Ca2Ta3O8 (C2/m)

This crystal was built from Mg2V3O8 (C2/m) by replacing V by Ta, then replacing Mg by Ca.

Structure relaxed by r2SCAN in the program VASP. Also run on that structure: the hybrid HSE06 (VASP). Relaxed separately: the machine-learned potential MACE-MPA-0.

Computing times, on virtual CPUs of a shared Intel Xeon server
Method | k-points | One run
r2SCAN (VASP) | 6×6×7 | not given
r2SCAN (GPAW) | 6×6×7 | 24 min on 8 CPUs
HSE06 (VASP) | 6×6×6 | not given
MACE-MPA-0 | n/a | under 1 s on 1 CPU
One run is the wall time to compute the 13-atom cell from scratch, at fixed geometry with those k-points, plus any analysis of its bands, orbitals and charges, which differs between methods. HSE06 (VASP) takes its exact exchange from every second k-point along each axis.

HSE06 tends to make a metal's bands too wide and its moments too large, so a GGA is often nearer to measurement. The density of states is a broadened average over interpolated bands, and can be 20% or more from the value at the Fermi level itself.

The crystal is monoclinic (C2/m). Its primitive cell in POSCAR format:
Ca2Ta3O8
1.0
-3.0612 -5.8741 0.0348
3.0612 -5.8741 0.0348
0 1.9557 4.807
O Ca Ta
8 2 3
Direct
0.0969 0.0969 0.4129
0.9031 0.9031 0.5871
0.3808 0.3808 0.56
0.6192 0.6192 0.44
0.8842 0.3299 0.9018
0.1158 0.6701 0.0982
0.6701 0.1158 0.0982
0.3299 0.8842 0.9018
0.2682 0.2682 0.8278
0.7318 0.7318 0.1722
0 0 0
0.715 0.285 0.5
0.285 0.715 0.5

Property | r2SCAN | HSE06 | MACE-MPA-0
Formation energy (eV/atom) | −3.022 | n/a | −2.914
Volume per atom (Å³) | 13.33 | n/a | 13.37
Density of states within 0.4 eV of E_F (states/eV per atom) | 0.24 | 0.13 | n/a

It has no band gap in r2SCAN, and the states at the Fermi level are mainly Ta d. It has none in HSE06 either.

At 0 K, MACE-MPA-0 finds it unstable, with imaginary vibration at the zone centre (down to 44i cm⁻¹).